MgGaAlS2Te2 (P1)

This crystal was built from MgGaAlSe2Te2 (P1) by replacing Se by S.

How was it computed?
We optimised the atoms and lattice with plane-wave r2SCAN in our DFT code. We then ran the hybrid HSE06 (our DFT code) on the result. For comparison we relaxed it with PBEsol (our DFT code).

Computing times, on virtual CPUs of a shared AMD EPYC server
Method | k-points | One run
r2SCAN (our DFT code) | 5×5×5 | 2.2 min on 1 CPU
PBEsol (our DFT code) | 5×5×5 | 66 s on 1 CPU
DSH (VASP) | 3×3×3 | not given
HSE06 (our DFT code) | 3×3×3 | 58 s on 1 CPU
One run is the wall time to compute the 7-atom cell from scratch, at fixed geometry with those k-points, plus any analysis of its bands, orbitals and charges, which differs between methods. One run of DSH (VASP) leaves out the run for its permittivity.

Spin-orbit coupling is left out of the properties listed below, though the crystal holds Te. The formation energy's elemental references include the S8 molecule.

Where are the atoms?
The crystal is triclinic (P1). Its primitive cell in fractional coordinates:
a, b, c = 5.806, 5.995, 6.744 Å; α, β, γ = 113.6°, 114.15°, 90.67°
Mg 0.9956 0.0072 0.992
Al 0.7137 0.2282 0.5018
Ga 0.5012 0.4576 0.0086
S 0.3905 0.3403 0.2512
S 0.6156 0.1337 0.7563
Te 0.1272 0.5799 0.7194
Te 0.8832 0.8473 0.2858

Mg has 2 S at 2.47 and 2 Te at 2.80 to 2.82 Å; Al has 2 S at 2.27 and 2 Te at 2.62 Å; Ga has 2 S at 2.31 to 2.33 and 2 Te at 2.60 to 2.62 Å.

What does the calculation predict?
Property | Method and value
Band gap (eV) | r2SCAN gives 2.33, HSE06 gives 2.74, PBEsol gives 1.85
Formation energy (eV/atom) | r2SCAN gives −0.923, PBEsol gives −0.744
Volume per atom (Å³) | r2SCAN gives 27.42, PBEsol gives 26.67
Mean static permittivity | r2SCAN gives 8.7, PBEsol gives 9.9
Bulk modulus (GPa) | PBEsol gives 34
Harmonic-mean hole mass (m_e) | r2SCAN gives 1.15, PBEsol gives 1.01

In r2SCAN the gap is indirect; the valence edge is mainly Te p. AK13 in the program VASP disagrees on the harmonic-mean hole mass, giving 1.70 m_e.

What is known of its stability?
At 0 K, r2SCAN finds no imaginary vibration at the zone centre.